Relaxed structures: ZrMnPt2

One point defect at a time was put into ZrMnPt2: Mn vacancy; Zr vacancy; Mn-on-Pt antisite. The perfect cell has 32 atoms. Its lattice was held, and the atoms relaxed.

ZrMnPt2 (P4/mmm), spin-polarized, relaxed in r2SCAN:
{"group": "P4/mmm", "cell": {"a": 4.04, "c": 3.944}, "sites": [["Mn", "1c", 0.5, 0.5, 0], ["Pt", "2e", 0, 0.5, 0.5], ["Zr", "1a", 0, 0, 0]]}

A neutral Mn vacancy in ZrMnPt2 (P4/mmm), 32-atom cell, spin-polarized, relaxed in r2SCAN:
{"group": "I4/mmm", "cell": {"a": 8.079, "c": 15.777}, "sites": [["Mn", "2a", 0, 0, 0], ["Mn", "4c", 0, 0.5, 0], ["Mn", "4d", 0, 0.5, 0.25], ["Mn", "4e", 0, 0, 0.2487], ["Pt", "16n", 0, 0.2493, 0.1214], ["Pt", "16n", 0, 0.2515, 0.3719], ["Zr", "8f", 0.25, 0.25, 0.25], ["Zr", "8h", 0.2337, 0.2337, 0.5]]}

A neutral Mn vacancy in ZrMnPt2 (P4/mmm), 32-atom cell, spin-polarized, relaxed in PBEsol:
{"group": "I4/mmm", "cell": {"a": 7.929, "c": 15.755}, "sites": [["Mn", "2a", 0, 0, 0], ["Mn", "4c", 0, 0.5, 0], ["Mn", "4d", 0, 0.5, 0.25], ["Mn", "4e", 0, 0, 0.2498], ["Pt", "16n", 0, 0.2494, 0.1223], ["Pt", "16n", 0, 0.2509, 0.3727], ["Zr", "8f", 0.25, 0.25, 0.25], ["Zr", "8h", 0.2376, 0.2376, 0.5]]}

A neutral Zr vacancy in ZrMnPt2 (P4/mmm), 32-atom cell, spin-polarized, relaxed in r2SCAN:
{"group": "I4/mmm", "cell": {"a": 8.079, "c": 15.777}, "sites": [["Mn", "8f", 0.25, 0.25, 0.25], ["Mn", "8h", 0.2318, 0.2318, 0], ["Pt", "16n", 0, 0.2482, 0.1262], ["Pt", "16n", 0, 0.2494, 0.3766], ["Zr", "2b", 0, 0, 0.5], ["Zr", "4c", 0, 0.5, 0], ["Zr", "4d", 0, 0.5, 0.25], ["Zr", "4e", 0, 0, 0.2502]]}

A neutral Zr vacancy in ZrMnPt2 (P4/mmm), 32-atom cell, spin-polarized, relaxed in PBEsol:
{"group": "I4/mmm", "cell": {"a": 7.929, "c": 15.755}, "sites": [["Mn", "8f", 0.25, 0.25, 0.25], ["Mn", "8h", 0.2342, 0.2342, 0], ["Pt", "16n", 0, 0.2475, 0.125], ["Pt", "16n", 0, 0.2495, 0.3767], ["Zr", "2b", 0, 0, 0.5], ["Zr", "4c", 0, 0.5, 0], ["Zr", "4d", 0, 0.5, 0.25], ["Zr", "4e", 0, 0, 0.2504]]}

A neutral Mn-on-Pt antisite in ZrMnPt2 (P4/mmm), 32-atom cell, spin-polarized, relaxed in r2SCAN:
{"group": "Immm", "cell": {"a": 8.079, "b": 8.079, "c": 15.777}, "sites": [["Mn", "2b", 0, 0.5, 0.5], ["Mn", "8l", 0, 0.2491, 0.3738], ["Mn", "8l", 0, 0.2499, 0.1245], ["Pt", "2a", 0, 0, 0], ["Pt", "2c", 0, 0, 0.5], ["Pt", "2d", 0, 0.5, 0], ["Pt", "4i", 0, 0, 0.2494], ["Pt", "4j", 0, 0.5, 0.2503], ["Pt", "8k", 0.25, 0.25, 0.25], ["Pt", "8n", 0.2475, 0.2525, 0.5], ["Zr", "8m", 0.249, 0.5, 0.1245], ["Zr", "8m", 0.2496, 0.5, 0.3749]]}

A neutral Mn-on-Pt antisite in ZrMnPt2 (P4/mmm), 32-atom cell, spin-polarized, relaxed in PBEsol:
{"group": "Immm", "cell": {"a": 7.929, "b": 7.929, "c": 15.755}, "sites": [["Mn", "2a", 0, 0, 0], ["Mn", "8l", 0, 0.2498, 0.3759], ["Mn", "8l", 0, 0.2506, 0.1257], ["Pt", "2b", 0, 0.5, 0.5], ["Pt", "2c", 0, 0, 0.5], ["Pt", "2d", 0, 0.5, 0], ["Pt", "4i", 0, 0, 0.2501], ["Pt", "4j", 0, 0.5, 0.2509], ["Pt", "8k", 0.25, 0.25, 0.25], ["Pt", "8n", 0.2468, 0.2468, 0], ["Zr", "8m", 0.2483, 0, 0.1249], ["Zr", "8m", 0.2493, 0, 0.3755]]}
